Relaxed structures: In2Ga6Se7S

In In2Ga6Se7S, one Se atom in 21 (site 3 of 7) was replaced by Cl or As. All runs used one cell of 48 atoms, in which the atoms and the lattice relaxed.

Cl substituting for Se (site 3 of 7) in In2Ga6Se7S (P3m1), 1 in 21, spin-polarized, relaxed in r2SCAN+D3(BJ):
{"group": "P31m", "cell": {"a": 6.583, "c": 32.496}, "sites": [["Cl", "1a", 0, 0, 0.6803], ["Ga", "1a", 0, 0, 0.0341], ["Ga", "1a", 0, 0, 0.4628], ["Ga", "1a", 0, 0, 0.5376], ["Ga", "1a", 0, 0, 0.959], ["Ga", "2b", "1/3", "2/3", 0.034], ["Ga", "2b", "1/3", "2/3", 0.4631], ["Ga", "2b", "1/3", "2/3", 0.538], ["Ga", "2b", "1/3", "2/3", 0.959], ["Ga", "3c", 0, 0.3333, 0.205], ["Ga", "3c", 0, 0.6365, 0.7091], ["In", "3c", 0, 0.3333, 0.2853], ["In", "3c", 0, 0.6604, 0.7892], ["S", "3c", 0, 0.3331, 0.9294], ["Se", "1a", 0, 0, 0.1699], ["Se", "1a", 0, 0, 0.328], ["Se", "1a", 0, 0, 0.8296], ["Se", "2b", "1/3", "2/3", 0.1699], ["Se", "2b", "1/3", "2/3", 0.3279], ["Se", "2b", "1/3", "2/3", 0.6703], ["Se", "2b", "1/3", "2/3", 0.8328], ["Se", "3c", 0, 0.3334, 0.0689], ["Se", "3c", 0, 0.6663, 0.4282], ["Se", "3c", 0, 0.6676, 0.5729]]}

Cl substituting for Se (site 3 of 7) in In2Ga6Se7S (P3m1), 1 in 21, spin-polarized, relaxed in rVV10:
{"group": "P31m", "cell": {"a": 6.746, "c": 32.383}, "sites": [["Cl", "1a", 0, 0, 0.3209], ["Ga", "1a", 0, 0, 0.042], ["Ga", "1a", 0, 0, 0.4618], ["Ga", "1a", 0, 0, 0.5384], ["Ga", "1a", 0, 0, 0.9651], ["Ga", "2b", "1/3", "2/3", 0.042], ["Ga", "2b", "1/3", "2/3", 0.4615], ["Ga", "2b", "1/3", "2/3", 0.5382], ["Ga", "2b", "1/3", "2/3", 0.9652], ["Ga", "3c", 0, 0.3333, 0.7957], ["Ga", "3c", 0, 0.6376, 0.2919], ["In", "3c", 0, 0.3333, 0.7135], ["In", "3c", 0, 0.662, 0.2093], ["S", "3c", 0, 0.3331, 0.0721], ["Se", "1a", 0, 0, 0.1679], ["Se", "1a", 0, 0, 0.6701], ["Se", "1a", 0, 0, 0.8316], ["Se", "2b", "1/3", "2/3", 0.1653], ["Se", "2b", "1/3", "2/3", 0.3321], ["Se", "2b", "1/3", "2/3", 0.6702], ["Se", "2b", "1/3", "2/3", 0.8316], ["Se", "3c", 0, 0.3334, 0.9295], ["Se", "3c", 0, 0.6663, 0.5739], ["Se", "3c", 0, 0.6676, 0.4256]]}

As substituting for Se (site 3 of 7) in In2Ga6Se7S (P3m1), 1 in 21, spin-polarized, relaxed in r2SCAN+D3(BJ):
{"group": "P31m", "cell": {"a": 6.598, "c": 32.106}, "sites": [["As", "1a", 0, 0, 0.6725], ["Ga", "1a", 0, 0, 0.0326], ["Ga", "1a", 0, 0, 0.4651], ["Ga", "1a", 0, 0, 0.5408], ["Ga", "1a", 0, 0, 0.9566], ["Ga", "2b", "1/3", "2/3", 0.0326], ["Ga", "2b", "1/3", "2/3", 0.4652], ["Ga", "2b", "1/3", "2/3", 0.5411], ["Ga", "2b", "1/3", "2/3", 0.9566], ["Ga", "3c", 0, 0.3257, 0.7061], ["Ga", "3c", 0, 0.6667, 0.2051], ["In", "3c", 0, 0.3359, 0.7876], ["In", "3c", 0, 0.6667, 0.2863], ["S", "3c", 0, 0.6667, 0.9272], ["Se", "1a", 0, 0, 0.1697], ["Se", "1a", 0, 0, 0.3293], ["Se", "1a", 0, 0, 0.8299], ["Se", "2b", "1/3", "2/3", 0.1697], ["Se", "2b", "1/3", "2/3", 0.3293], ["Se", "2b", "1/3", "2/3", 0.6743], ["Se", "2b", "1/3", "2/3", 0.8312], ["Se", "3c", 0, 0.3325, 0.5759], ["Se", "3c", 0, 0.3336, 0.4301], ["Se", "3c", 0, 0.6667, 0.0678]]}

As substituting for Se (site 3 of 7) in In2Ga6Se7S (P3m1), 1 in 21, spin-polarized, relaxed in rVV10:
{"group": "P31m", "cell": {"a": 6.754, "c": 32.08}, "sites": [["As", "1a", 0, 0, 0.6703], ["Ga", "1a", 0, 0, 0.0335], ["Ga", "1a", 0, 0, 0.4633], ["Ga", "1a", 0, 0, 0.5406], ["Ga", "1a", 0, 0, 0.9559], ["Ga", "2b", "1/3", "2/3", 0.0335], ["Ga", "2b", "1/3", "2/3", 0.4635], ["Ga", "2b", "1/3", "2/3", 0.541], ["Ga", "2b", "1/3", "2/3", 0.9559], ["Ga", "3c", 0, 0.323, 0.706], ["Ga", "3c", 0, 0.6667, 0.2044], ["In", "3c", 0, 0.3356, 0.7892], ["In", "3c", 0, 0.6668, 0.2873], ["S", "3c", 0, 0.6667, 0.9261], ["Se", "1a", 0, 0, 0.1682], ["Se", "1a", 0, 0, 0.331], ["Se", "1a", 0, 0, 0.8323], ["Se", "2b", "1/3", "2/3", 0.1682], ["Se", "2b", "1/3", "2/3", 0.3309], ["Se", "2b", "1/3", "2/3", 0.6737], ["Se", "2b", "1/3", "2/3", 0.8334], ["Se", "3c", 0, 0.3324, 0.5766], ["Se", "3c", 0, 0.3336, 0.4274], ["Se", "3c", 0, 0.6667, 0.0695]]}
